AuNiSn2 (P3m1)

This crystal was built from AuCuSn2 (P3m1; itself made from AuSn by substitution) by replacing Cu by Ni.

Method
The geometry is from PBE (VASP, 500 eV cutoff) under symmetry constraints. Values from the machine-learned potential SevenNet-l3i5 follow a separate relaxation.

Computing times, on virtual CPUs of a shared server
Method | k-points | One run
PBE (VASP) | 9×9×2 | 2.4 min on 4 CPUs
SevenNet-l3i5 | n/a | 1.1 s on 1 CPU
One run is the wall time to compute the 12-atom cell from scratch, at fixed geometry with those k-points, plus any analysis of its bands, orbitals and charges, which differs between methods.

The density of states is a broadened average over interpolated bands, and can be 20% or more from the value at the Fermi level itself. The properties listed below are for a state with no moment on Ni.

Structure
data_AuNiSn2
_symmetry_space_group_name_H-M 'P3m1'
_symmetry_Int_Tables_number 156
_cell_length_a 4.164
_cell_length_b 4.164
_cell_length_c 16.256
_cell_angle_alpha 90
_cell_angle_beta 90
_cell_angle_gamma 120
loop_
_atom_site_label
_atom_site_fract_x
_atom_site_fract_y
_atom_site_fract_z
Ni1 0 0 0.1703
Ni2 0 0 0.3215
Ni3 0 0 0.8409
Sn1 0.6667 0.3333 0.2462
Sn2 0.3333 0.6667 0.1026
Sn3 0.6667 0.3333 0.5809
Sn4 0.3333 0.6667 0.3906
Sn5 0.6667 0.3333 0.9096
Sn6 0.3333 0.6667 0.7702
Au1 0 0 0.0058
Au2 0 0 0.4867
Au3 0 0 0.6749

Properties
Property | PBE | SevenNet-l3i5
Formation energy (eV/atom) | −0.224 | −0.225
Volume per atom (Å³) | 20.34 | 20.30
Bulk modulus (GPa) | n/a | 90
Density of states within 0.4 eV of E_F (states/eV per atom) | 0.44 | n/a

It has no band gap in PBE, and the states at the Fermi level are mainly Ni d and Sn p.

Experiment
A sample of this composition has been made, with a cell that fits P-3m1 (Lange et al., 2006).

Stability
At 0 K, SevenNet-l3i5 finds no imaginary vibration in a supercell of 48 atoms.